Monoclinic Nb3W3C2N4 from first principles

The starting structure is that of NbN (P6_3/mmc), with 1/2 of the Nb replaced by W and 1/3 of the N replaced by C in one ordered arrangement.

r2SCAN: meta-GGA DFT (VASP), gave the structure
PBE: plane-wave DFT (VASP), relaxed for itself
SevenNet-0: machine-learned potential, relaxed for itself

Computing times, on virtual CPUs of a shared server
Method | k-points | One run
r2SCAN (VASP) | 10×10×5 | not given
r2SCAN (GPAW) | 10×10×5 | 41 min on 8 CPUs
PBE (VASP) | 10×10×5 | not given
r2SCAN+rVV10 (VASP) | 10×10×5 | not given
SevenNet-0 | n/a | under 1 s on 1 CPU
One run is the wall time to compute the 12-atom cell from scratch, at fixed geometry with those k-points, plus any analysis of its bands, orbitals and charges, which differs between methods.

The density of states is a broadened average over interpolated bands, and can be 20% or more from the value at the Fermi level itself. The formation energy's elemental references include diamond-cubic C.

data_Nb3W3C2N4
_symmetry_space_group_name_H-M 'Cm'
_symmetry_Int_Tables_number 8
_cell_length_a 12.287
_cell_length_b 2.937
_cell_length_c 7.557
_cell_angle_alpha 90
_cell_angle_beta 112.99
_cell_angle_gamma 90
loop_
_atom_site_label
_atom_site_fract_x
_atom_site_fract_y
_atom_site_fract_z
C1 0.0062 0 0.0091
C2 0.1665 0 0.831
N1 0.8362 0 0.1711
N2 0.5011 0 0.4936
N3 0.6634 0 0.3337
N4 0.3275 0 0.663
Nb1 0.3046 0 0.3593
Nb2 0.9723 0 0.6983
Nb3 0.3624 0 0.9706
W1 0.0289 0 0.3057
W2 0.6917 0 0.6401
W3 0.6393 0 0.0245

At 0 K, SevenNet-0 finds it unstable, with imaginary vibration in a supercell of 24 atoms (down to 74i cm⁻¹).

Formation energy (eV/atom): r2SCAN gives −0.664, PBE gives −0.544, SevenNet-0 gives −0.409
Volume per atom (Å³): r2SCAN gives 10.46, PBE gives 10.54, SevenNet-0 gives 10.83
Bulk modulus (GPa): SevenNet-0 gives 213
Density of states within 0.4 eV of E_F (states/eV per atom): r2SCAN gives 0.15, PBE gives 0.19

It has no band gap in r2SCAN, and the states at the Fermi level are mainly W d and Nb d.